Relaxed structures: Nb4C3N

The amount of W in Nb4C3N was varied, by putting it in place of one Nb atom (next to 6 C) in cells of 24, 16 and 8 atoms. In each cell the atoms and the lattice relaxed.

W substituting for Nb (next to 6 C) in Nb4C3N (P-6m2), 8.33% W, relaxed in r2SCAN (VASP):
{"group": "R32", "cell": {"a": 10.453, "c": 8.582}, "sites": [["C", "9e", 0, 0.8314, 0.5], ["C", "18f", 0.0004, 0.8357, 0.8355], ["N", "9e", 0, 0.3336, 0.5], ["Nb", "6c", 0, 0, 0.3325], ["Nb", "9d", 0, 0.5013, 0], ["Nb", "18f", 0.0023, 0.5015, 0.6667], ["W", "3a", 0, 0, 0]]}

W substituting for Nb (next to 6 C) in Nb4C3N (P-6m2), 8.33% W, relaxed in PBE (VASP):
{"group": "R32", "cell": {"a": 10.46, "c": 8.605}, "sites": [["C", "9e", 0, 0.8315, 0.5], ["C", "18f", 0.0004, 0.8355, 0.8357], ["N", "9e", 0, 0.3336, 0.5], ["Nb", "6c", 0, 0, 0.3326], ["Nb", "9d", 0, 0.501, 0], ["Nb", "18f", 0.0017, 0.5011, 0.6667], ["W", "3a", 0, 0, 0]]}

W substituting for Nb (next to 6 C) in Nb4C3N (P-6m2), 12.5% W, relaxed in r2SCAN (VASP):
{"group": "P-6m2", "cell": {"a": 6.022, "c": 5.718}, "sites": [["C", "6n", 0.5016, 0.0032, 0.2544], ["N", "2g", 0, 0, 0.2463], ["Nb", "1e", "2/3", "1/3", 0], ["Nb", "3j", 0.1668, 0.3335, 0], ["Nb", "3k", 0.1668, 0.3336, 0.5], ["W", "1f", "2/3", "1/3", 0.5]]}

W substituting for Nb (next to 6 C) in Nb4C3N (P-6m2), 12.5% W, relaxed in PBE (VASP):
{"group": "P-6m2", "cell": {"a": 6.027, "c": 5.733}, "sites": [["C", "6n", 0.3302, 0.1651, 0.2542], ["N", "2h", "1/3", "2/3", 0.2466], ["Nb", "1a", 0, 0, 0], ["Nb", "3j", 0.5, 0, 0], ["Nb", "3k", 0.5001, 0.0002, 0.5], ["W", "1b", 0, 0, 0.5]]}

W substituting for Nb (next to 6 C) in Nb4C3N (P-6m2), 25% W, relaxed in r2SCAN (VASP):
{"group": "P-6m2", "cell": {"a": 5.985, "c": 2.858}, "sites": [["C", "3j", 0.3255, 0.1628, 0], ["N", "1c", "1/3", "2/3", 0], ["Nb", "3k", 0.0013, 0.5006, 0.5], ["W", "1b", 0, 0, 0.5]]}

W substituting for Nb (next to 6 C) in Nb4C3N (P-6m2), 25% W, relaxed in PBE (VASP):
{"group": "P-6m2", "cell": {"a": 5.993, "c": 2.865}, "sites": [["C", "3j", 0.1704, 0.3409, 0], ["N", "1e", "2/3", "1/3", 0], ["Nb", "3k", 0.3346, 0.1673, 0.5], ["W", "1d", "1/3", "2/3", 0.5]]}
